Relaxed structures: V2NbTa2C5

One point defect at a time was put into V2NbTa2C5: V vacancy (site 1 of 2); Nb-on-Ta antisite (site 2 of 2). The perfect cell has 40 atoms. Its lattice was held, and the atoms relaxed.

V2NbTa2C5 (R3m), relaxed in r2SCAN:
{"group": "R3m", "cell": {"a": 3.086, "c": 37.474}, "sites": [["C", "3a", 0, 0, 0.1001], ["C", "3a", 0, 0, 0.3012], ["C", "3a", 0, 0, 0.4955], ["C", "3a", 0, 0, 0.7051], ["C", "3a", 0, 0, 0.8981], ["Nb", "3a", 0, 0, 0.0033], ["Ta", "3a", 0, 0, 0.1964], ["Ta", "3a", 0, 0, 0.6], ["V", "3a", 0, 0, 0.4028], ["V", "3a", 0, 0, 0.7973]]}

V2NbTa2C5 (R3m), relaxed in PBEsol:
{"group": "R3m", "cell": {"a": 3.068, "c": 37.209}, "sites": [["C", "3a", 0, 0, 0.1019], ["C", "3a", 0, 0, 0.2946], ["C", "3a", 0, 0, 0.505], ["C", "3a", 0, 0, 0.6985], ["C", "3a", 0, 0, 0.9], ["Nb", "3a", 0, 0, 0.9965], ["Ta", "3a", 0, 0, 0.3999], ["Ta", "3a", 0, 0, 0.8037], ["V", "3a", 0, 0, 0.2027], ["V", "3a", 0, 0, 0.5972]]}

V2NbTa2C5 (R3m), relaxed in r2SCAN+SOC:
{"group": "R3m", "cell": {"a": 3.085, "c": 37.469}, "sites": [["C", "3a", 0, 0, 0.1001], ["C", "3a", 0, 0, 0.3012], ["C", "3a", 0, 0, 0.4955], ["C", "3a", 0, 0, 0.7051], ["C", "3a", 0, 0, 0.8981], ["Nb", "3a", 0, 0, 0.0033], ["Ta", "3a", 0, 0, 0.1965], ["Ta", "3a", 0, 0, 0.6], ["V", "3a", 0, 0, 0.4028], ["V", "3a", 0, 0, 0.7973]]}

A neutral V vacancy (site 1 of 2) in V2NbTa2C5 (R3m), 40-atom cell, relaxed in r2SCAN:
{"group": "R3m", "cell": {"a": 6.172, "c": 37.474}, "sites": [["C", "3a", 0, 0, 0.1002], ["C", "3a", 0, 0, 0.3021], ["C", "3a", 0, 0, 0.4951], ["C", "3a", 0, 0, 0.7054], ["C", "3a", 0, 0, 0.8982], ["C", "9b", 0.0012, 0.5006, 0.3014], ["C", "9b", 0.0015, 0.5008, 0.8981], ["C", "9b", 0.0028, 0.5014, 0.4954], ["C", "9b", 0.0082, 0.5041, 0.7042], ["C", "9b", 0.1689, 0.3378, 0.4333], ["Nb", "3a", 0, 0, 0.0022], ["Nb", "9b", 0.0048, 0.5024, 0.0056], ["Ta", "3a", 0, 0, 0.194], ["Ta", "3a", 0, 0, 0.6012], ["Ta", "9b", 0.0029, 0.5015, 0.1971], ["Ta", "9b", 0.1676, 0.3352, 0.9329], ["V", "3a", 0, 0, 0.8002], ["V", "9b", 0.0058, 0.5029, 0.4032], ["V", "9b", 0.1759, 0.3517, 0.1282]]}

A neutral V vacancy (site 1 of 2) in V2NbTa2C5 (R3m), 40-atom cell, relaxed in PBEsol:
{"group": "R3m", "cell": {"a": 6.136, "c": 37.209}, "sites": [["C", "3a", 0, 0, 0.0052], ["C", "3a", 0, 0, 0.1977], ["C", "3a", 0, 0, 0.3997], ["C", "3a", 0, 0, 0.6019], ["C", "3a", 0, 0, 0.7943], ["C", "9b", 0.0028, 0.5014, 0.4003], ["C", "9b", 0.1671, 0.3341, 0.5316], ["C", "9b", 0.1674, 0.3347, 0.9353], ["C", "9b", 0.1677, 0.3355, 0.3385], ["C", "9b", 0.17, 0.3401, 0.1284], ["Nb", "3a", 0, 0, 0.4974], ["Nb", "9b", 0.1687, 0.3374, 0.8279], ["Ta", "3a", 0, 0, 0.3057], ["Ta", "3a", 0, 0, 0.899], ["Ta", "9b", 0.0013, 0.5007, 0.9003], ["Ta", "9b", 0.1678, 0.3357, 0.6365], ["V", "3a", 0, 0, 0.7004], ["V", "9b", 0.0166, 0.5083, 0.7048], ["V", "9b", 0.1691, 0.3381, 0.4302]]}

A neutral V vacancy (site 1 of 2) in V2NbTa2C5 (R3m), 40-atom cell, relaxed in r2SCAN+SOC:
{"group": "R3m", "cell": {"a": 6.171, "c": 37.469}, "sites": [["C", "3a", 0, 0, 0.2054], ["C", "3a", 0, 0, 0.3982], ["C", "3a", 0, 0, 0.6002], ["C", "3a", 0, 0, 0.8021], ["C", "3a", 0, 0, 0.9951], ["C", "9b", 0.0012, 0.5006, 0.8014], ["C", "9b", 0.0015, 0.5007, 0.3981], ["C", "9b", 0.0027, 0.5014, 0.9954], ["C", "9b", 0.0082, 0.5041, 0.2042], ["C", "9b", 0.169, 0.3379, 0.9334], ["Nb", "3a", 0, 0, 0.5022], ["Nb", "9b", 0.0049, 0.5024, 0.5056], ["Ta", "3a", 0, 0, 0.1012], ["Ta", "3a", 0, 0, 0.6941], ["Ta", "9b", 0.0028, 0.5014, 0.6971], ["Ta", "9b", 0.1676, 0.3352, 0.4329], ["V", "3a", 0, 0, 0.3002], ["V", "9b", 0.0056, 0.5028, 0.9032], ["V", "9b", 0.1758, 0.3516, 0.6282]]}

A neutral Nb-on-Ta antisite (site 2 of 2) in V2NbTa2C5 (R3m), 40-atom cell, relaxed in r2SCAN:
{"group": "R3m", "cell": {"a": 6.172, "c": 37.474}, "sites": [["C", "3a", 0, 0, 0.1001], ["C", "3a", 0, 0, 0.3012], ["C", "3a", 0, 0, 0.4956], ["C", "3a", 0, 0, 0.705], ["C", "3a", 0, 0, 0.8981], ["C", "9b", 0, 0.5, 0.1001], ["C", "9b", 0.0004, 0.5002, 0.4955], ["C", "9b", 0.0023, 0.5011, 0.8979], ["C", "9b", 0.1668, 0.3336, 0.0385], ["C", "9b", 0.1679, 0.3357, 0.6348], ["Nb", "3a", 0, 0, 0.0038], ["Nb", "3a", 0, 0, 0.6001], ["Nb", "9b", 0.1671, 0.3341, 0.3365], ["Ta", "3a", 0, 0, 0.196], ["Ta", "9b", 0.0008, 0.5004, 0.1966], ["Ta", "9b", 0.1667, 0.3334, 0.9334], ["V", "3a", 0, 0, 0.4023], ["V", "3a", 0, 0, 0.7978], ["V", "9b", 0.0039, 0.502, 0.4031], ["V", "9b", 0.169, 0.338, 0.1304]]}

A neutral Nb-on-Ta antisite (site 2 of 2) in V2NbTa2C5 (R3m), 40-atom cell, relaxed in PBEsol:
{"group": "R3m", "cell": {"a": 6.136, "c": 37.209}, "sites": [["C", "3a", 0, 0, 0.0049], ["C", "3a", 0, 0, 0.1985], ["C", "3a", 0, 0, 0.4], ["C", "3a", 0, 0, 0.6019], ["C", "3a", 0, 0, 0.7947], ["C", "9b", 0.0002, 0.5001, 0.7946], ["C", "9b", 0.0017, 0.5008, 0.1983], ["C", "9b", 0.1667, 0.3333, 0.7333], ["C", "9b", 0.1668, 0.3336, 0.3383], ["C", "9b", 0.1675, 0.335, 0.9354], ["Nb", "3a", 0, 0, 0.4962], ["Nb", "3a", 0, 0, 0.8999], ["Nb", "9b", 0.0004, 0.5002, 0.4966], ["Ta", "3a", 0, 0, 0.304], ["Ta", "9b", 0, 0.5, 0.8999], ["Ta", "9b", 0.1669, 0.3338, 0.6369], ["V", "3a", 0, 0, 0.0974], ["V", "3a", 0, 0, 0.7026], ["V", "9b", 0.0019, 0.5009, 0.7029], ["V", "9b", 0.1675, 0.3349, 0.4304]]}

A neutral Nb-on-Ta antisite (site 2 of 2) in V2NbTa2C5 (R3m), 40-atom cell, relaxed in r2SCAN+SOC:
{"group": "R3m", "cell": {"a": 6.171, "c": 37.469}, "sites": [["C", "3a", 0, 0, 0.2049], ["C", "3a", 0, 0, 0.3981], ["C", "3a", 0, 0, 0.6001], ["C", "3a", 0, 0, 0.8012], ["C", "3a", 0, 0, 0.9957], ["C", "9b", 0.0001, 0.5, 0.6001], ["C", "9b", 0.0005, 0.5003, 0.9955], ["C", "9b", 0.0027, 0.5013, 0.3979], ["C", "9b", 0.1669, 0.3338, 0.5385], ["C", "9b", 0.1681, 0.3361, 0.1348], ["Nb", "3a", 0, 0, 0.1], ["Nb", "3a", 0, 0, 0.504], ["Nb", "9b", 0.1673, 0.3346, 0.8363], ["Ta", "3a", 0, 0, 0.6958], ["Ta", "9b", 0.0012, 0.5006, 0.6967], ["Ta", "9b", 0.1667, 0.3334, 0.4333], ["V", "3a", 0, 0, 0.2983], ["V", "3a", 0, 0, 0.9018], ["V", "9b", 0.0067, 0.5033, 0.9032], ["V", "9b", 0.1705, 0.341, 0.6303]]}
